Relaxed structures: GeO2

In GeO2, a fraction x of the Ge atoms was replaced by Sn. Every composition used one cell of 12 atoms with 4 of these sites, and the atoms and the lattice relaxed.

GeO2 (P42/mnm), relaxed in optB88-vdW (CP2K):
{"group": "P4_2/mnm", "cell": {"a": 4.481, "c": 2.925}, "sites": [["Ge", "2a", 0, 0, 0], ["O", "4f", 0.1928, 0.8072, 0.5]]}

SnGe3O8 (Immm), relaxed in HSE06 (our DFT code):
{"group": "Immm", "cell": {"a": 5.896, "b": 6.319, "c": 6.418}, "sites": [["Ge", "2b", 0, 0.5, 0.5], ["Ge", "4f", 0.2474, 0, 0.5], ["O", "4i", 0, 0, 0.3146], ["O", "4j", 0, 0.5, 0.1889], ["O", "8n", 0.2334, 0.3006, 0.5], ["Sn", "2a", 0, 0, 0]]}

SnGe3O8 (Immm), relaxed in r2SCAN0 (our DFT code):
{"group": "Immm", "cell": {"a": 5.862, "b": 6.264, "c": 6.364}, "sites": [["Ge", "2b", 0, 0.5, 0.5], ["Ge", "4f", 0.2474, 0, 0.5], ["O", "4i", 0, 0, 0.3143], ["O", "4j", 0, 0.5, 0.1896], ["O", "8n", 0.2332, 0.2999, 0.5], ["Sn", "2a", 0, 0, 0]]}

SnGe3O8 (Immm), relaxed in optB88-vdW (CP2K):
{"group": "Immm", "cell": {"a": 6.034, "b": 6.42, "c": 6.519}, "sites": [["Ge", "2b", 0, 0.5, 0.5], ["Ge", "4f", 0.2472, 0, 0.5], ["O", "4i", 0, 0, 0.3151], ["O", "4j", 0, 0.5, 0.1885], ["O", "8n", 0.2343, 0.3017, 0.5], ["Sn", "2a", 0, 0, 0]]}

SnGeO4 (I41md), relaxed in vdW-DF3-opt1 (Quantum ESPRESSO):
{"group": "I4_1md", "cell": {"a": 6.539, "c": 6.123}, "sites": [["Ge", "4a", 0, 0, 0.5023], ["O", "8b", 0, 0.3056, 0.5164], ["O", "8b", 0, 0.31, 0.9827], ["Sn", "4a", 0, 0, 0.9996]]}

SnGeO4 (I41md), relaxed in r2SCAN+D3(BJ)-ATM (our DFT code):
{"group": "I4_1md", "cell": {"a": 6.494, "c": 6.07}, "sites": [["Ge", "4a", 0, 0, 0.5024], ["O", "8b", 0, 0.3054, 0.5167], ["O", "8b", 0, 0.3097, 0.9823], ["Sn", "4a", 0, 0, 0.9995]]}

SnGeO4 (I41md), relaxed in r2SCAN0 (our DFT code):
{"group": "I4_1md", "cell": {"a": 6.447, "c": 6.02}, "sites": [["Ge", "4a", 0, 0, 0.5024], ["O", "8b", 0, 0.3052, 0.5168], ["O", "8b", 0, 0.3096, 0.9822], ["Sn", "4a", 0, 0, 0.9995]]}

SnGeO4 (I41md), relaxed in optB88-vdW (CP2K):
{"group": "I4_1md", "cell": {"a": 6.605, "c": 6.197}, "sites": [["Ge", "4a", 0, 0, 0.5026], ["O", "8b", 0, 0.3069, 0.5159], ["O", "8b", 0, 0.3106, 0.9832], ["Sn", "4a", 0, 0, 0.9991]]}

Sn3GeO8 (Immm), relaxed in r2SCAN0 (our DFT code):
{"group": "Immm", "cell": {"a": 6.182, "b": 6.552, "c": 6.57}, "sites": [["Ge", "2c", 0, 0, 0.5], ["O", "4g", 0, 0.1974, 0], ["O", "4h", 0, 0.2968, 0.5], ["O", "8m", 0.2325, 0, 0.3124], ["Sn", "2d", 0, 0.5, 0], ["Sn", "4e", 0.2494, 0, 0]]}

Sn3GeO8 (Immm), relaxed in optB88-vdW (CP2K):
{"group": "Immm", "cell": {"a": 6.377, "b": 6.694, "c": 6.725}, "sites": [["Ge", "2c", 0, 0, 0.5], ["O", "4g", 0, 0.1961, 0], ["O", "4h", 0, 0.2989, 0.5], ["O", "8m", 0.2335, 0, 0.3133], ["Sn", "2d", 0, 0.5, 0], ["Sn", "4e", 0.2489, 0, 0]]}

SnO2 (P42/mnm), relaxed in r2SCAN0 (our DFT code):
{"group": "P4_2/mnm", "cell": {"a": 4.721, "c": 3.171}, "sites": [["O", "4f", 0.1943, 0.8057, 0.5], ["Sn", "2a", 0, 0, 0]]}

SnO2 (P42/mnm), relaxed in optB88-vdW (CP2K):
{"group": "P4_2/mnm", "cell": {"a": 4.822, "c": 3.275}, "sites": [["O", "4f", 0.1929, 0.8071, 0.5], ["Sn", "2a", 0, 0, 0]]}
